Relaxed structures: MgZn2S3

One point defect at a time was put into strained MgZn2S3: S vacancy (next to 4 Zn); Zn vacancy (site 1 of 2); Zn vacancy (site 2 of 2). The perfect cell has 24 atoms. Its lattice was held, and the atoms relaxed.

MgZn2S3 (P3m1), under +1% of biaxial strain in the (0001) plane ({111} on the underlying cubic axes), relaxed in LDA (VASP):
{"group": "P3m1", "cell": {"a": 3.838, "c": 9.346}, "sites": [["Mg", "1a", 0, 0, 0.9998], ["S", "1a", 0, 0, 0.7399], ["S", "1b", "1/3", "2/3", 0.416], ["S", "1c", "2/3", "1/3", 0.0932], ["Zn", "1b", "1/3", "2/3", 0.6619], ["Zn", "1c", "2/3", "1/3", 0.3392]]}

A neutral S vacancy (next to 4 Zn) in MgZn2S3 (P3m1), under +1% of biaxial strain in the (0001) plane ({111} on the underlying cubic axes), 24-atom cell, relaxed in LDA (VASP):
23
Lattice="-3.838 6.6476 0 -3.838 -6.6476 0 0 0 9.3463" pbc="T T T"
Mg -3.809 -0.031 0.07
Mg -0.035 -0.031 0.07
S -1.922 3.285 2.349
S -5.76 3.247 2.445
S -3.733 -0.154 2.531
S -0.112 -0.154 2.531
Zn -3.856 -4.543 3.081
Zn -3.826 2.105 3.081
Zn -5.76 -1.131 3.159
Zn -1.922 -1.354 3.752
S -3.772 -4.42 5.409
S -3.911 2.228 5.409
S -5.76 -1.183 5.453
Zn -3.524 -2.111 5.945
Zn -4.159 4.536 5.945
Zn -5.76 0.997 6.223
Zn -1.922 1.67 6.304
S -3.77 -2.163 8.304
S -3.913 4.485 8.304
S -5.76 1.078 8.543
S -1.922 1.159 8.49
Mg -5.76 -3.195 9.235
Mg -1.922 -3.298 9.344

A neutral Zn vacancy (site 1 of 2) in MgZn2S3 (P3m1), under +1% of biaxial strain in the (0001) plane ({111} on the underlying cubic axes), 24-atom cell, relaxed in LDA (VASP):
{"group": "P3m1", "cell": {"a": 7.676, "c": 9.346}, "sites": [["Mg", "1c", "2/3", "1/3", 0.9981], ["Mg", "3d", 0.1609, 0.3218, 0.9961], ["S", "1a", 0, 0, 0.8888], ["S", "1b", "1/3", "2/3", 0.5852], ["S", "1c", "2/3", "1/3", 0.2605], ["S", "3d", 0.002, 0.501, 0.9082], ["S", "3d", 0.1661, 0.3322, 0.2604], ["S", "3d", 0.3375, 0.1688, 0.5863], ["Zn", "1b", "1/3", "2/3", 0.3381], ["Zn", "3d", 0.333, 0.1665, 0.3434], ["Zn", "3d", 0.5019, 0.0039, 0.662]]}

A neutral Zn vacancy (site 2 of 2) in MgZn2S3 (P3m1), under +1% of biaxial strain in the (0001) plane ({111} on the underlying cubic axes), 24-atom cell, spin-polarized, relaxed in LDA (VASP):
{"group": "P3m1", "cell": {"a": 7.676, "c": 9.346}, "sites": [["Mg", "1b", "1/3", "2/3", 0.9982], ["Mg", "3d", 0.3336, 0.1668, 0.005], ["S", "1a", 0, 0, 0.5721], ["S", "1b", "1/3", "2/3", 0.261], ["S", "1c", "2/3", "1/3", 0.9066], ["S", "3d", 0.0012, 0.5006, 0.5843], ["S", "3d", 0.1656, 0.3312, 0.9054], ["S", "3d", 0.3345, 0.1672, 0.2647], ["Zn", "1c", "2/3", "1/3", 0.6608], ["Zn", "3d", 0.1625, 0.3251, 0.658], ["Zn", "3d", 0.5027, 0.0053, 0.337]]}
